Relaxed structures: CuAg2NbS3Te

The Cu and Ag atoms of CuAg2NbS3Te were arranged in different patterns on the sites that they share. All patterns used one cell of 16 atoms with 6 of these sites, and the atoms and the lattice relaxed.

CuAg2NbS3Te (Cm), Cm order with 67% unlike pairs, relaxed in HSE06 (VASP):
{"group": "Cm", "cell": {"a": 8.473, "b": 8.9, "c": 5.741, "beta": 93.75}, "sites": [["Ag", "4b", 0.4206, 0.2488, 0.1694], ["Cu", "2a", 0.165, 0, 0.6725], ["Nb", "2a", 0.1691, 0, 0.1675], ["S", "2a", 0.4556, 0.5, 0.3952], ["S", "4b", 0.162, 0.2059, 0.9251], ["Te", "2a", 0.4294, 0, 0.4604]]}

CuAg2NbS3Te (Cm), Cm order with 67% unlike pairs, relaxed in PBEsol (VASP):
{"group": "Cm", "cell": {"a": 8.208, "b": 8.632, "c": 5.617, "beta": 93.8}, "sites": [["Ag", "4b", 0.0791, 0.2502, 0.8313], ["Cu", "2a", 0.3353, 0.5, 0.3267], ["Nb", "2a", 0.3309, 0.5, 0.8317], ["S", "2a", 0.0529, 0, 0.5969], ["S", "4b", 0.3384, 0.2868, 0.0836], ["Te", "2a", 0.0616, 0.5, 0.5304]]}

CuAg2NbS3Te (Cm), Cm order with 67% unlike pairs, relaxed in r2SCAN (VASP):
{"group": "Cm", "cell": {"a": 8.352, "b": 8.825, "c": 5.683, "beta": 93.68}, "sites": [["Ag", "4b", 0.0796, 0.251, 0.8301], ["Cu", "2a", 0.3352, 0.5, 0.3275], ["Nb", "2a", 0.3308, 0.5, 0.8323], ["S", "2a", 0.0487, 0, 0.5986], ["S", "4b", 0.3382, 0.2915, 0.0815], ["Te", "2a", 0.0652, 0.5, 0.5341]]}

CuAg2NbS3Te (Cc), relaxed in PBEsol (VASP):
{"group": "Cc", "cell": {"a": 13.807, "b": 8.428, "c": 7.905, "beta": 120.62}, "sites": [["Ag", "4a", 0.1564, 0.0015, 0.329], ["Ag", "4a", 0.4136, 0.2642, 0.8377], ["Cu", "4a", 0.1679, 0.4965, 0.3417], ["Nb", "4a", 0.1644, 0.259, 0.5866], ["S", "4a", 0.0616, 0.2683, 0.246], ["S", "4a", 0.2707, 0.4897, 0.6859], ["S", "4a", 0.2793, 0.0369, 0.691], ["Te", "4a", 0.0288, 0.2659, 0.7392]]}

CuAg2NbS3Te (Cc), relaxed in r2SCAN (VASP):
{"group": "Cc", "cell": {"a": 14.042, "b": 8.57, "c": 8.016, "beta": 120.32}, "sites": [["Ag", "4a", 0.1556, 0.0001, 0.328], ["Ag", "4a", 0.4145, 0.267, 0.8398], ["Cu", "4a", 0.1674, 0.4968, 0.3407], ["Nb", "4a", 0.1646, 0.2604, 0.5865], ["S", "4a", 0.064, 0.2693, 0.2517], ["S", "4a", 0.2683, 0.4883, 0.6836], ["S", "4a", 0.2777, 0.0427, 0.6889], ["Te", "4a", 0.0307, 0.2667, 0.7381]]}

CuAg2NbS3Te (Cm), Cm order with 50% unlike pairs, relaxed in HSE06 (VASP):
{"group": "Cm", "cell": {"a": 14.334, "b": 8.512, "c": 8.264, "beta": 121.11}, "sites": [["Ag", "2a", 0.162, 0.5, 0.851], ["Ag", "2a", 0.1633, 0, 0.325], ["Ag", "4b", 0.4195, 0.249, 0.8416], ["Cu", "4b", 0.4127, 0.2445, 0.3351], ["Nb", "2a", 0.4126, 0, 0.5744], ["Nb", "2a", 0.4128, 0.5, 0.0952], ["S", "2a", 0.3101, 0.5, 0.7706], ["S", "2a", 0.3162, 0, 0.2495], ["S", "4b", 0.0195, 0.2225, 0.202], ["S", "4b", 0.02, 0.2787, 0.6661], ["Te", "2a", 0.2785, 0, 0.7137], ["Te", "2a", 0.2869, 0.5, 0.2454]]}

CuAg2NbS3Te (Cm), Cm order with 50% unlike pairs, relaxed in PBEsol (VASP):
{"group": "Cm", "cell": {"a": 13.883, "b": 8.292, "c": 8.044, "beta": 121.12}, "sites": [["Ag", "2a", 0.1611, 0.5, 0.8483], ["Ag", "2a", 0.1628, 0, 0.3256], ["Ag", "4b", 0.42, 0.2493, 0.8429], ["Cu", "4b", 0.4126, 0.2437, 0.3349], ["Nb", "2a", 0.4126, 0, 0.5762], ["Nb", "2a", 0.413, 0.5, 0.0941], ["S", "2a", 0.3066, 0.5, 0.7576], ["S", "2a", 0.3132, 0, 0.2397], ["S", "4b", 0.0238, 0.2305, 0.2057], ["S", "4b", 0.0239, 0.2705, 0.6687], ["Te", "2a", 0.2734, 0, 0.7199], ["Te", "2a", 0.2825, 0.5, 0.2485]]}

CuAg2NbS3Te (Cm), Cm order with 50% unlike pairs, relaxed in r2SCAN (VASP):
{"group": "Cm", "cell": {"a": 14.15, "b": 8.387, "c": 8.197, "beta": 121.02}, "sites": [["Ag", "2a", 0.1615, 0.5, 0.8528], ["Ag", "2a", 0.1632, 0, 0.3248], ["Ag", "4b", 0.4213, 0.2483, 0.8433], ["Cu", "4b", 0.4127, 0.2436, 0.3345], ["Nb", "2a", 0.4123, 0, 0.5741], ["Nb", "2a", 0.4126, 0.5, 0.0952], ["S", "2a", 0.3082, 0.5, 0.7658], ["S", "2a", 0.3148, 0, 0.2436], ["S", "4b", 0.0212, 0.2282, 0.2047], ["S", "4b", 0.0216, 0.2732, 0.6646], ["Te", "2a", 0.2753, 0, 0.7156], ["Te", "2a", 0.2845, 0.5, 0.2483]]}
